Relaxed structures: YNbN2O

In YNbN2O, a fraction x of the Nb atoms was replaced by Ta. Every composition used one cell of 10 atoms with 2 of these sites, and the atoms and the lattice relaxed.

YNbN2O (Pmc21), relaxed in PBEsol (our DFT code):
{"group": "Pmc2_1", "cell": {"a": 3.618, "b": 6.154, "c": 5.748}, "sites": [["N", "2a", 0, 0.2098, 0.6021], ["N", "2b", 0.5, 0.4008, 0.8965], ["Nb", "2b", 0.5, 0.3227, 0.5413], ["O", "2b", 0.5, 0.0983, 0.2767], ["Y", "2a", 0, 0.1528, 0.997]]}

YNbN2O (Pmc21), relaxed in r2SCAN (our DFT code):
{"group": "Pmc2_1", "cell": {"a": 3.638, "b": 6.181, "c": 5.799}, "sites": [["N", "2a", 0, 0.2108, 0.6024], ["N", "2b", 0.5, 0.4032, 0.8968], ["Nb", "2b", 0.5, 0.3225, 0.5406], ["O", "2b", 0.5, 0.1, 0.277], ["Y", "2a", 0, 0.1533, 0.9968]]}

YNbN2O (Pmc21), relaxed in LAK (VASP):
{"group": "Pmc2_1", "cell": {"a": 3.64, "b": 6.254, "c": 5.89}, "sites": [["N", "2a", 0, 0.2121, 0.6035], ["N", "2b", 0.5, 0.4042, 0.8991], ["Nb", "2b", 0.5, 0.3252, 0.5397], ["O", "2b", 0.5, 0.1034, 0.2774], ["Y", "2a", 0, 0.1505, 0.9939]]}

YNbN2O (Pmc21), relaxed in HSE12+SOC (our DFT code):
{"group": "Pmc2_1", "cell": {"a": 3.624, "b": 6.135, "c": 5.78}, "sites": [["N", "2a", 0, 0.2116, 0.6028], ["N", "2b", 0.5, 0.4047, 0.8966], ["Nb", "2b", 0.5, 0.3218, 0.5401], ["O", "2b", 0.5, 0.1013, 0.2774], ["Y", "2a", 0, 0.1541, 0.9967]]}

Y2TaNbN4O2 (Pm), relaxed in PBEsol (our DFT code):
{"group": "Pm", "cell": {"a": 5.747, "b": 3.633, "c": 6.136, "beta": 90.19}, "sites": [["N", "1a", 0.3979, 0, 0.7921], ["N", "1a", 0.8971, 0, 0.2089], ["N", "1b", 0.1054, 0.5, 0.5976], ["N", "1b", 0.6041, 0.5, 0.4018], ["Nb", "1b", 0.9576, 0.5, 0.3214], ["O", "1b", 0.223, 0.5, 0.0977], ["O", "1b", 0.7256, 0.5, 0.8979], ["Ta", "1b", 0.4584, 0.5, 0.6802], ["Y", "1a", 0.0023, 0, 0.8457], ["Y", "1a", 0.5011, 0, 0.1567]]}

Y2TaNbN4O2 (Pm), relaxed in r2SCAN (our DFT code):
{"group": "Pm", "cell": {"a": 5.792, "b": 3.651, "c": 6.165, "beta": 90.21}, "sites": [["N", "1a", 0.3982, 0, 0.7907], ["N", "1a", 0.897, 0, 0.21], ["N", "1b", 0.1059, 0.5, 0.5954], ["N", "1b", 0.6039, 0.5, 0.4042], ["Nb", "1b", 0.958, 0.5, 0.3216], ["O", "1b", 0.2222, 0.5, 0.0988], ["O", "1b", 0.7248, 0.5, 0.8961], ["Ta", "1b", 0.459, 0.5, 0.6803], ["Y", "1a", 0.0027, 0, 0.8457], ["Y", "1a", 0.5011, 0, 0.1571]]}

Y2TaNbN4O2 (Pm), relaxed in LAK (VASP):
{"group": "Pm", "cell": {"a": 5.875, "b": 3.656, "c": 6.247, "beta": 90.38}, "sites": [["N", "1a", 0.3974, 0, 0.7904], ["N", "1a", 0.8958, 0, 0.2111], ["N", "1b", 0.1048, 0.5, 0.5942], ["N", "1b", 0.6023, 0.5, 0.4045], ["Nb", "1b", 0.958, 0.5, 0.3247], ["O", "1b", 0.2209, 0.5, 0.1018], ["O", "1b", 0.7256, 0.5, 0.891], ["Ta", "1b", 0.4597, 0.5, 0.6781], ["Y", "1a", 0.0054, 0, 0.8491], ["Y", "1a", 0.503, 0, 0.1552]]}

Y2TaNbN4O2 (Pm), relaxed in HSE12+SOC (our DFT code):
{"group": "Pm", "cell": {"a": 5.773, "b": 3.639, "c": 6.129, "beta": 90.26}, "sites": [["N", "1a", 0.3977, 0, 0.7907], ["N", "1a", 0.8968, 0, 0.2109], ["N", "1b", 0.1055, 0.5, 0.5939], ["N", "1b", 0.6043, 0.5, 0.4044], ["Nb", "1b", 0.9583, 0.5, 0.3209], ["O", "1b", 0.2214, 0.5, 0.0999], ["O", "1b", 0.7253, 0.5, 0.895], ["Ta", "1b", 0.4594, 0.5, 0.6807], ["Y", "1a", 0.0027, 0, 0.8455], ["Y", "1a", 0.5013, 0, 0.1581]]}

YTaN2O (Pmc21), relaxed in HSE06 (our DFT code):
{"group": "Pmc2_1", "cell": {"a": 3.656, "b": 6.135, "c": 5.777}, "sites": [["N", "2a", 0, 0.2082, 0.603], ["N", "2b", 0.5, 0.4056, 0.8937], ["O", "2b", 0.5, 0.1041, 0.2756], ["Ta", "2b", 0.5, 0.3186, 0.5422], ["Y", "2a", 0, 0.1583, 0.9991]]}

YTaN2O (Pmc21), relaxed in PBEsol (our DFT code):
{"group": "Pmc2_1", "cell": {"a": 3.649, "b": 6.119, "c": 5.744}, "sites": [["N", "2a", 0, 0.2072, 0.6026], ["N", "2b", 0.5, 0.4033, 0.894], ["O", "2b", 0.5, 0.101, 0.2748], ["Ta", "2b", 0.5, 0.3185, 0.5427], ["Y", "2a", 0, 0.158, 0.9995]]}

YTaN2O (Pmc21), relaxed in LAK (VASP):
{"group": "Pmc2_1", "cell": {"a": 3.672, "b": 6.236, "c": 5.86}, "sites": [["N", "2a", 0, 0.2094, 0.6031], ["N", "2b", 0.5, 0.4055, 0.8943], ["O", "2b", 0.5, 0.1061, 0.277], ["Ta", "2b", 0.5, 0.3217, 0.5423], ["Y", "2a", 0, 0.1546, 0.9968]]}

YTaN2O (Pmc21), relaxed in HSE12+SOC (our DFT code):
{"group": "Pmc2_1", "cell": {"a": 3.654, "b": 6.12, "c": 5.766}, "sites": [["N", "2a", 0, 0.2088, 0.6026], ["N", "2b", 0.5, 0.4058, 0.8937], ["O", "2b", 0.5, 0.1031, 0.276], ["Ta", "2b", 0.5, 0.3184, 0.5422], ["Y", "2a", 0, 0.1584, 0.9991]]}
